Relaxed structures: Cr2Al

Films of Cr2Al with (100) faces were cut to different thicknesses. Each has the bulk's composition, and bare surfaces. The in-plane lattice was held at the bulk's, and all atoms relaxed.

The (100) surface of Cr2Al (I4/mmm), 4.4 Å film, relaxed in r2SCAN (VASP) (doubtful):
9
Lattice="8.6428 0 0 0 2.9199 0 0 0 15.9211" pbc="T T F"
Al 4.321 1.46 6.18
Cr 1.828 1.46 6.697
Cr 6.815 1.46 6.697
Al 0 0 7.961
Cr 2.893 0 7.961
Cr 5.75 0 7.961
Cr 1.828 1.46 9.224
Cr 6.815 1.46 9.224
Al 4.321 1.46 9.741

The (100) surface of Cr2Al (I4/mmm), 7.3 Å film, relaxed in r2SCAN (VASP) (doubtful):
15
Lattice="8.6428 0 0 0 2.9199 0 0 0 18.8423" pbc="T T F"
Al 4.321 1.46 6.382
Cr 1.776 1.46 6.632
Cr 6.866 1.46 6.632
Al 0 0 7.947
Cr 2.741 0 7.901
Cr 5.902 0 7.901
Cr 1.558 1.46 9.421
Al 4.321 1.46 9.421
Cr 7.085 1.46 9.421
Al 0 0 10.895
Cr 2.741 0 10.942
Cr 5.902 0 10.942
Cr 1.776 1.46 12.21
Cr 6.866 1.46 12.21
Al 4.321 1.46 12.46
